Relaxed structures: In3Na5O4

In In3Na5O4, every Na atom was replaced by Li, Ag or Au. Each began in the structure of In3Na5O4, and the atoms and the lattice relaxed within its symmetry.

In3Ag5O4 (C2/m), held on the lattice of In3Na5O4, relaxed in PBE (VASP):
{"group": "C2/m", "cell": {"a": 8.472, "b": 8.506, "c": 6.515, "beta": 106.98}, "sites": [["Ag", "2c", 0, 0, 0.5], ["Ag", "8j", 0.243, 0.2453, 0.7425], ["In", "2a", 0, 0, 0], ["In", "2b", 0, 0.5, 0], ["In", "2d", 0, 0.5, 0.5], ["O", "4i", 0.1931, 0, 0.8426], ["O", "4i", 0.1952, 0, 0.3059]]}
